Relaxed structures: Ba2SrAl2As4

Films of Ba2SrAl2As4 with (010) faces were cut to different thicknesses. Each has the bulk's composition, and bare surfaces. Indices refer to the conventional cell of the ordered crystal (C2/m). The in-plane lattice was held at the bulk's, and all atoms relaxed.

Ba2SrAl2As4 (C2/m), relaxed in HSE06:
{"group": "C2/m", "cell": {"a": 16.402, "b": 4.187, "c": 7.955, "beta": 111.07}, "sites": [["Al", "4i", 0.1718, 0.5, 0.973], ["As", "4i", 0.029, 0.5, 0.7407], ["As", "4i", 0.2127, 0, 0.1758], ["Ba", "4i", 0.1234, 0, 0.5483], ["Sr", "2a", 0, 0, 0]]}

The (010) surface of Ba2SrAl2As4 (C2/m), 4.2 Å film, relaxed in HSE06:
18
Lattice="15.4414 0.0513 0 -1.0846 7.8825 0 0 0 15.0806" pbc="T T F"
As 0.537 2.233 5.51
As 13.82 5.701 5.51
Ba 12.883 2.684 5.66
Ba 1.474 5.249 5.66
Al 2.52 2.057 6.668
Al 11.837 5.877 6.668
As 4.063 3.892 7.141
As 10.294 4.042 7.141
Sr 0 0 7.505
Sr 7.178 3.967 7.575
As 3.115 0.075 7.94
As 11.241 7.859 7.94
Al 4.658 1.91 8.412
Al 9.699 6.024 8.412
Ba 9.736 1.334 9.42
Ba 4.62 6.6 9.42
As 6.642 1.734 9.57
As 7.715 6.2 9.57

The (010) surface of Ba2SrAl2As4 (C2/m), 4.2 Å film, relaxed in PBEsol:
18
Lattice="15.2846 -0.0005 0 -1.0996 7.7296 0 0 0 15.0806" pbc="T T F"
As 0.499 2.192 5.506
As 13.686 5.537 5.506
Ba 12.721 2.553 5.655
Ba 1.464 5.176 5.655
Al 2.492 2.004 6.653
Al 11.693 5.725 6.653
As 4.012 3.852 7.151
As 10.173 3.877 7.151
Sr 0 0 7.524
Sr 7.093 3.865 7.557
As 3.08 0.012 7.93
As 11.105 7.717 7.93
Al 4.6 1.86 8.427
Al 9.585 5.869 8.427
Ba 9.656 1.311 9.426
Ba 4.529 6.418 9.426
As 6.593 1.672 9.574
As 7.592 6.057 9.574

The (010) surface of Ba2SrAl2As4 (C2/m), 4.2 Å film, relaxed in r2SCAN:
18
Lattice="15.4555 0.0326 0 -1.0951 7.8869 0 0 0 15.0806" pbc="T T F"
As 0.535 2.237 5.527
As 13.826 5.682 5.527
Ba 12.887 2.653 5.647
Ba 1.474 5.267 5.647
Al 2.522 2.057 6.673
Al 11.839 5.863 6.673
As 4.06 3.892 7.147
As 10.3 4.027 7.147
Sr 0 0 7.518
Sr 7.18 3.96 7.562
As 3.12 0.068 7.934
As 11.24 7.852 7.934
Al 4.659 1.903 8.408
Al 9.702 6.016 8.408
Ba 9.749 1.34 9.434
Ba 4.611 6.58 9.434
As 6.646 1.722 9.554
As 7.715 6.197 9.554

The (010) surface of Ba2SrAl2As4 (C2/m), 6.2 Å film, relaxed in HSE06:
27
Lattice="15.4414 0.0513 0 -1.0846 7.8825 0 0 0 17.1612" pbc="T T F"
Al 2.339 2.363 6.303
Al 12.017 5.571 6.303
As -0.093 2.754 6.386
As 14.45 5.179 6.386
Ba 10.449 0.248 6.53
As 10.333 3.73 6.499
As 4.024 4.204 6.499
Ba 3.908 7.686 6.53
Sr 7.178 3.967 6.632
Sr 0 0 8.581
As 2.803 1.029 8.581
As 6.706 1.663 8.581
Al 4.535 2.938 8.581
Ba 12.981 3.182 8.581
Ba 1.376 4.752 8.581
Al 9.822 4.996 8.581
As 7.651 6.271 8.581
As 11.554 6.905 8.581
Sr 7.178 3.967 10.53
Ba 10.449 0.248 10.631
Ba 3.908 7.686 10.631
As 10.333 3.73 10.663
As 4.024 4.204 10.663
As -0.093 2.754 10.775
As 14.45 5.179 10.775
Al 2.339 2.363 10.859
Al 12.017 5.571 10.859

The (010) surface of Ba2SrAl2As4 (C2/m), 6.2 Å film, relaxed in PBEsol:
27
Lattice="15.2846 -0.0005 0 -1.0996 7.7296 0 0 0 17.1612" pbc="T T F"
Al 2.321 2.232 6.321
Al 11.864 5.497 6.321
Ba 10.266 0.246 6.548
As -0.105 2.68 6.487
As 10.189 3.648 6.495
As 3.996 4.081 6.495
As 14.29 5.049 6.487
Ba 3.919 7.484 6.548
Sr 7.093 3.865 6.625
Sr 0 0 8.581
As 2.82 0.906 8.581
As 6.721 1.579 8.581
Al 4.523 2.832 8.581
Ba 12.765 3.04 8.581
Ba 1.42 4.689 8.581
Al 9.662 4.897 8.581
As 7.464 6.15 8.581
As 11.365 6.823 8.581
Sr 7.093 3.865 10.536
Ba 10.266 0.246 10.613
Ba 3.919 7.484 10.613
As -0.105 2.68 10.674
As 10.189 3.648 10.667
As 3.996 4.081 10.667
As 14.29 5.049 10.674
Al 2.321 2.232 10.841
Al 11.864 5.497 10.841

The (010) surface of Ba2SrAl2As4 (C2/m), 6.2 Å film, relaxed in r2SCAN:
27
Lattice="15.4555 0.0326 0 -1.0951 7.8869 0 0 0 17.1612" pbc="T T F"
Al 2.344 2.33 6.308
Al 12.017 5.59 6.308
As -0.085 2.75 6.419
As 14.446 5.17 6.419
Ba 10.428 0.266 6.522
As 10.331 3.749 6.501
As 4.029 4.171 6.501
Ba 3.932 7.654 6.522
Sr 7.18 3.96 6.627
Sr 0 0 8.581
As 2.827 0.984 8.581
As 6.728 1.652 8.581
Al 4.543 2.902 8.581
Ba 12.967 3.135 8.581
Ba 1.394 4.785 8.581
Al 9.817 5.018 8.581
As 7.632 6.268 8.581
As 11.534 6.935 8.581
Sr 7.18 3.96 10.534
Ba 10.428 0.266 10.639
Ba 3.932 7.654 10.639
As -0.085 2.75 10.742
As 10.331 3.749 10.66
As 4.029 4.171 10.66
As 14.446 5.17 10.742
Al 2.344 2.33 10.853
Al 12.017 5.59 10.853

The (010) surface of Ba2SrAl2As4 (C2/m), 8.3 Å film, relaxed in HSE06:
36
Lattice="15.4414 0.0513 0 -1.0846 7.8825 0 0 0 19.2417" pbc="T T F"
As 0.239 2.297 6.28
As 14.117 5.637 6.28
As 4.091 3.749 6.618
Sr 7.178 3.967 6.646
As 10.266 4.185 6.618
Al 2.442 1.962 6.746
Al 11.915 5.972 6.746
Ba 9.766 0.785 6.916
Ba 4.591 7.149 6.916
Ba 13.19 3.218 8.219
Ba 1.166 4.716 8.219
Sr 0 0 8.288
As 3.263 0.349 8.561
As 7.092 1.683 8.56
Al 4.783 2.462 8.607
Al 9.574 5.472 8.607
As 7.265 6.25 8.56
As 11.094 7.585 8.561
Al 2.395 1.505 10.635
Al 11.961 6.429 10.635
As 0.087 2.283 10.682
As 3.916 3.618 10.681
As 10.441 4.316 10.681
As 14.27 5.65 10.682
Ba 9.429 0.8 11.023
Sr 7.178 3.967 10.953
Ba 4.927 7.134 11.023
Ba 12.854 3.233 12.326
Ba 1.503 4.7 12.326
Al 4.737 2.005 12.496
Al 9.62 5.929 12.496
Sr 0 0 12.596
As 3.088 0.218 12.624
As 11.269 7.716 12.624
As 6.939 1.67 12.962
As 7.418 6.263 12.962

The (010) surface of Ba2SrAl2As4 (C2/m), 8.3 Å film, relaxed in PBEsol:
36
Lattice="15.2846 -0.0005 0 -1.0996 7.7296 0 0 0 19.2417" pbc="T T F"
As 0.091 2.416 6.364
As 14.094 5.313 6.364
As 4.009 3.736 6.623
Sr 7.093 3.865 6.597
As 10.176 3.993 6.623
Al 2.345 1.952 6.686
Al 11.84 5.777 6.686
Ba 9.717 0.675 6.79
Ba 4.468 7.054 6.79
Sr 0 0 8.313
As 3.19 0.317 8.533
As 7.028 1.621 8.522
Ba 12.945 3.122 8.467
Ba 1.24 4.607 8.467
As 7.157 6.108 8.522
As 10.995 7.412 8.533
Al 4.716 2.421 8.588
Al 9.469 5.308 8.588
Al 2.377 1.444 10.654
As 0.065 2.243 10.72
As 3.903 3.547 10.709
As 10.282 4.182 10.709
As 14.12 5.486 10.72
Al 11.808 6.285 10.654
Ba 9.432 0.742 10.775
Ba 4.753 6.987 10.775
Sr 7.093 3.865 10.929
Ba 12.66 3.189 12.452
Ba 1.525 4.54 12.452
Sr 0 0 12.645
As 3.084 0.129 12.619
Al 4.748 1.913 12.555
Al 9.437 5.816 12.555
As 11.101 7.6 12.619
As 7.002 1.449 12.878
As 7.184 6.281 12.878

The (010) surface of Ba2SrAl2As4 (C2/m), 8.3 Å film, relaxed in r2SCAN:
36
Lattice="15.4555 0.0326 0 -1.0951 7.8869 0 0 0 19.2417" pbc="T T F"
As 0.235 2.293 6.299
As 14.126 5.626 6.299
As 4.084 3.747 6.613
Sr 7.18 3.96 6.619
As 10.276 4.173 6.613
Al 2.444 1.954 6.736
Al 11.917 5.966 6.736
Ba 9.783 0.776 6.896
Ba 4.578 7.144 6.896
Ba 13.192 3.205 8.246
Ba 1.168 4.715 8.246
Sr 0 0 8.317
As 7.09 1.685 8.544
As 7.271 6.234 8.544
As 3.257 0.342 8.567
Al 4.779 2.452 8.597
Al 9.581 5.467 8.597
As 11.104 7.578 8.567
Al 2.401 1.508 10.645
Al 11.959 6.412 10.645
As 0.091 2.275 10.698
As 3.923 3.618 10.674
As 10.437 4.301 10.674
As 14.27 5.645 10.698
Sr 7.18 3.96 10.925
Ba 9.443 0.787 10.996
Ba 4.917 7.132 10.996
Ba 12.853 3.217 12.346
Ba 1.507 4.703 12.346
Al 4.737 2.006 12.506
Al 9.624 5.914 12.506
Sr 0 0 12.622
As 3.096 0.213 12.629
As 11.264 7.706 12.629
As 6.945 1.666 12.943
As 7.415 6.253 12.943
